Hf2SnGeO8 (P2/m)

The starting structure is that of SnO2 (P4_2/mnm), with 1/2 of the Sn replaced by Hf and 1/4 of the Sn replaced by Ge in one ordered arrangement.

PBEsol: plane-wave DFT (VASP), gave the structure
G0W0@PBEsol: many-body GW (VASP), at the PBEsol geometry
SevenNet-0: machine-learned potential, relaxed for itself

Computing times, on virtual CPUs of a shared AMD EPYC server
Method | k-points | One run
PBEsol (VASP) | 5×8×3 | 3.8 min on 1 CPU
r2SCAN (VASP) | 5×8×3 | 4.2 min on 2 CPUs
HSE06 (VASP) | 3×4×2 | 8.7 min on 6 CPUs
G0W0@PBEsol (VASP) | 2×4×1 | 8.8 min on 16 CPUs
SevenNet-0 | n/a | under 1 s on 1 CPU
One run is the wall time to compute the 12-atom cell from scratch, at fixed geometry with those k-points, plus any analysis of its bands, orbitals and charges, which differs between methods.

The G0W0@PBEsol gap is rough, as its k-mesh is coarse.

The crystal is monoclinic (P2/m). Its primitive cell in extended XYZ format, in Å:
12
Lattice="4.71 0 0.039 0 3.1289 0 0.0779 0 9.4571" pbc="T T T"
O 1.067 1.564 6.063
O 3.721 1.564 3.433
O 3.274 0 5.605
O 1.514 0 3.891
O 0.906 1.564 1.522
O 3.882 1.564 7.974
O 3.296 0 0.972
O 1.492 0 8.525
Ge 2.394 1.564 4.748
Sn 2.355 1.564 0.019
Hf 0.071 0 6.986
Hf 4.717 0 2.51

Hf has 6 O at 2.04 to 2.09 Å; Sn has 6 O at 2.06 to 2.09 Å; Ge has 6 O at 1.87 to 1.99 Å.

Property | Method and value
Band gap (eV) | PBEsol gives 1.94, G0W0@PBEsol gives 3.71
Formation energy (eV/atom) | PBEsol gives −2.665, SevenNet-0 gives −2.593
Volume per atom (Å³) | PBEsol gives 11.61, SevenNet-0 gives 11.92
Mean static permittivity | PBEsol gives 19.1
Bulk modulus (GPa) | PBEsol gives 217, SevenNet-0 gives 191
Harmonic-mean electron mass (m_e) | PBEsol gives 0.349

In PBEsol the gap is direct; the valence edge is mainly O p.

At 0 K, PBEsol finds no imaginary vibration at the zone centre.